Relaxed structures: HfSSe

The amount of Bi in HfSSe was varied, by putting it in place of one Se atom in cells of 27 and 12 atoms. In each cell the atoms and the lattice relaxed.

Bi substituting for Se in HfSSe (P3m1), 11.1% Bi, spin-polarized, relaxed in PBE+D3(BJ) (VASP):
{"group": "R3m", "cell": {"a": 10.926, "c": 18.104}, "sites": [["Bi", "3a", 0, 0, 0.2251], ["Hf", "9b", 0.2207, 0.4415, 0.0104], ["Hf", "9b", 0.2211, 0.1105, 0.672], ["Hf", "9b", 0.2221, 0.4442, 0.6681], ["S", "9b", 0.1086, 0.5543, 0.4158], ["S", "9b", 0.1088, 0.5544, 0.0849], ["S", "9b", 0.109, 0.2179, 0.0819], ["Se", "3a", 0, 0, 0.5811], ["Se", "3a", 0, 0, 0.9113], ["Se", "18c", 0.0015, 0.3304, 0.2472]]}

Bi substituting for Se in HfSSe (P3m1), 25% Bi, relaxed in PBE+D3(BJ) (VASP):
12
Lattice="-3.5962 -0.0179 -6.2365 3.5962 -0.0179 -6.2365 -3.5962 -6.2475 -0.0188" pbc="T T T"
Bi -3.596 -6.239 -8.286
Se -1.814 -3.137 -7.826
Hf 0 -4.179 -6.192
Hf -3.596 -4.155 -6.061
Hf -1.816 -1.08 -6.083
Hf 1.816 -1.08 -6.083
S -5.417 -5.228 -4.712
S -1.776 -5.228 -4.712
S 0 -2.122 -4.702
S -3.596 -2.094 -4.646
Se -3.596 -6.25 -1.604
Se -1.782 -3.119 -1.59
